Relaxed structures: NbMnAl

In NbMnAl, the spins of the Mn atoms were started parallel, alternating in sign from one plane of Mn to the next, or absent. The atoms, the lattice and the sizes of the moments relaxed in each state.

NbMnAl (P63/mmc), spins ferromagnetic, relaxed in PBEsol (GPAW):
{"group": "P6_3/mmc", "cell": {"a": 4.392, "c": 5.262}, "sites": [["Al", "2d", "1/3", "2/3", 0.75], ["Mn", "2c", "1/3", "2/3", 0.25], ["Nb", "2a", 0, 0, 0]]}

NbMnAl (P63/mmc), spins ferromagnetic, relaxed in r2SCAN (our DFT code) (doubtful):
{"group": "P6_3/mmc", "cell": {"a": 4.472, "c": 5.433}, "sites": [["Al", "2d", "1/3", "2/3", 0.75], ["Mn", "2c", "1/3", "2/3", 0.25], ["Nb", "2a", 0, 0, 0]]}

NbMnAl (P63/mmc), spins ferromagnetic, relaxed in HSE06 (our DFT code) (doubtful):
{"group": "P6_3/mmc", "cell": {"a": 4.508, "c": 5.562}, "sites": [["Al", "2d", "1/3", "2/3", 0.75], ["Mn", "2c", "1/3", "2/3", 0.25], ["Nb", "2a", 0, 0, 0]]}

NbMnAl (P63/mmc), spins ferromagnetic, relaxed in HISS (our DFT code) (doubtful):
{"group": "P6_3/mmc", "cell": {"a": 4.523, "c": 5.614}, "sites": [["Al", "2d", "1/3", "2/3", 0.75], ["Mn", "2c", "1/3", "2/3", 0.25], ["Nb", "2a", 0, 0, 0]]}

NbMnAl (P63/mmc), spins alternating (0001) planes, relaxed in PBEsol (GPAW):
{"group": "P6_3/mmc", "cell": {"a": 4.337, "c": 5.265}, "sites": [["Al", "2c", "1/3", "2/3", 0.25], ["Mn", "2d", "1/3", "2/3", 0.75], ["Nb", "2a", 0, 0, 0]]}

NbMnAl (P63/mmc), spins alternating (0001) planes, relaxed in r2SCAN (our DFT code):
{"group": "P6_3/mmc", "cell": {"a": 4.492, "c": 5.468}, "sites": [["Al", "2c", "1/3", "2/3", 0.25], ["Mn", "2d", "1/3", "2/3", 0.75], ["Nb", "2a", 0, 0, 0]]}

NbMnAl (P63/mmc), spins alternating (0001) planes, relaxed in HSE06 (our DFT code):
{"group": "P6_3/mmc", "cell": {"a": 4.511, "c": 5.635}, "sites": [["Al", "2c", "1/3", "2/3", 0.25], ["Mn", "2d", "1/3", "2/3", 0.75], ["Nb", "2a", 0, 0, 0]]}

NbMnAl (started in P63/mmc), spins alternating (0001) planes, relaxed in HISS (our DFT code) (doubtful):
{"group": "P-6m2", "cell": {"a": 4.523, "c": 5.745}, "sites": [["Al", "1c", "1/3", "2/3", 0], ["Al", "1f", "2/3", "1/3", 0.5], ["Mn", "1d", "1/3", "2/3", 0.5], ["Mn", "1e", "2/3", "1/3", 0], ["Nb", "2g", 0, 0, 0.2488]]}

NbMnAl (started in P63/mmc), spins alternating (11-20) planes, relaxed in PBEsol (GPAW):
{"group": "Cmcm", "cell": {"a": 4.372, "b": 7.623, "c": 5.268}, "sites": [["Al", "4c", 0, 0.333, 0.75], ["Mn", "4c", 0, 0.3346, 0.25], ["Nb", "4a", 0, 0, 0]]}

NbMnAl (started in P63/mmc), spins alternating (11-20) planes, relaxed in r2SCAN (our DFT code):
{"group": "Cmcm", "cell": {"a": 4.417, "b": 7.786, "c": 5.464}, "sites": [["Al", "4c", 0, 0.3326, 0.75], ["Mn", "4c", 0, 0.3369, 0.25], ["Nb", "4a", 0, 0, 0]]}

NbMnAl (started in P63/mmc), spins alternating (11-20) planes, relaxed in HSE06 (our DFT code):
{"group": "Cmcm", "cell": {"a": 4.428, "b": 7.866, "c": 5.63}, "sites": [["Al", "4c", 0, 0.3329, 0.75], ["Mn", "4c", 0, 0.3376, 0.25], ["Nb", "4a", 0, 0, 0]]}

NbMnAl (started in P63/mmc), spins alternating (11-20) planes, relaxed in HISS (our DFT code):
{"group": "Cmcm", "cell": {"a": 4.42, "b": 7.933, "c": 5.677}, "sites": [["Al", "4c", 0, 0.3335, 0.75], ["Mn", "4c", 0, 0.3383, 0.25], ["Nb", "4a", 0, 0, 0]]}

NbMnAl (P63/mmc), no spin, relaxed in PBEsol (GPAW):
{"group": "P6_3/mmc", "cell": {"a": 4.328, "c": 5.268}, "sites": [["Al", "2d", "1/3", "2/3", 0.75], ["Mn", "2c", "1/3", "2/3", 0.25], ["Nb", "2a", 0, 0, 0]]}

NbMnAl (P63/mmc), no spin, relaxed in r2SCAN (our DFT code):
{"group": "P6_3/mmc", "cell": {"a": 4.335, "c": 5.337}, "sites": [["Al", "2d", "1/3", "2/3", 0.75], ["Mn", "2c", "1/3", "2/3", 0.25], ["Nb", "2a", 0, 0, 0]]}

NbMnAl (P63/mmc), no spin, relaxed in HSE06 (our DFT code):
{"group": "P6_3/mmc", "cell": {"a": 4.273, "c": 5.483}, "sites": [["Al", "2d", "1/3", "2/3", 0.75], ["Mn", "2c", "1/3", "2/3", 0.25], ["Nb", "2a", 0, 0, 0]]}

NbMnAl (P63/mmc), no spin, relaxed in HISS (our DFT code):
{"group": "P6_3/mmc", "cell": {"a": 4.265, "c": 5.539}, "sites": [["Al", "2d", "1/3", "2/3", 0.75], ["Mn", "2c", "1/3", "2/3", 0.25], ["Nb", "2a", 0, 0, 0]]}
